Relaxed structures: LaCu2

In LaCu2, every Cu atom was replaced by Ag or Au. Each began in the structure of LaCu2, and the atoms and the lattice relaxed within its symmetry.

LaCu2 (P6/mmm), relaxed in r2SCAN (VASP):
{"group": "P6/mmm", "cell": {"a": 4.305, "c": 3.851}, "sites": [["Cu", "2d", "1/3", "2/3", 0.5], ["La", "1a", 0, 0, 0]]}

LaCu2 (P6/mmm), relaxed in WC (Quantum ESPRESSO):
{"group": "P6/mmm", "cell": {"a": 4.265, "c": 3.762}, "sites": [["Cu", "2d", "1/3", "2/3", 0.5], ["La", "1a", 0, 0, 0]]}

LaAg2 (P6/mmm), relaxed in r2SCAN (VASP):
{"group": "P6/mmm", "cell": {"a": 4.779, "c": 3.761}, "sites": [["Ag", "2d", "1/3", "2/3", 0.5], ["La", "1a", 0, 0, 0]]}

LaAg2 (P6/mmm), relaxed in PBEsol (VASP):
{"group": "P6/mmm", "cell": {"a": 4.79, "c": 3.507}, "sites": [["Ag", "2d", "1/3", "2/3", 0.5], ["La", "1a", 0, 0, 0]]}

LaAg2 (P6/mmm), relaxed in WC (Quantum ESPRESSO):
{"group": "P6/mmm", "cell": {"a": 4.799, "c": 3.52}, "sites": [["Ag", "2d", "1/3", "2/3", 0.5], ["La", "1a", 0, 0, 0]]}

LaAu2 (P6/mmm), relaxed in r2SCAN (VASP):
{"group": "P6/mmm", "cell": {"a": 4.749, "c": 3.733}, "sites": [["Au", "2d", "1/3", "2/3", 0.5], ["La", "1a", 0, 0, 0]]}

LaAu2 (P6/mmm), relaxed in PBEsol (VASP):
{"group": "P6/mmm", "cell": {"a": 4.71, "c": 3.636}, "sites": [["Au", "2d", "1/3", "2/3", 0.5], ["La", "1a", 0, 0, 0]]}

LaAu2 (P6/mmm), relaxed in WC (Quantum ESPRESSO):
{"group": "P6/mmm", "cell": {"a": 4.73, "c": 3.624}, "sites": [["Au", "2d", "1/3", "2/3", 0.5], ["La", "1a", 0, 0, 0]]}

LaAg2 (P6/mmm), held on the lattice of LaCu2, relaxed in r2SCAN (VASP):
{"group": "P6/mmm", "cell": {"a": 4.304, "c": 3.851}, "sites": [["Ag", "2d", "1/3", "2/3", 0.5], ["La", "1a", 0, 0, 0]]}

LaAg2 (P6/mmm), held on the lattice of LaCu2, relaxed in WC (Quantum ESPRESSO):
{"group": "P6/mmm", "cell": {"a": 4.263, "c": 3.757}, "sites": [["Ag", "2d", "1/3", "2/3", 0.5], ["La", "1a", 0, 0, 0]]}
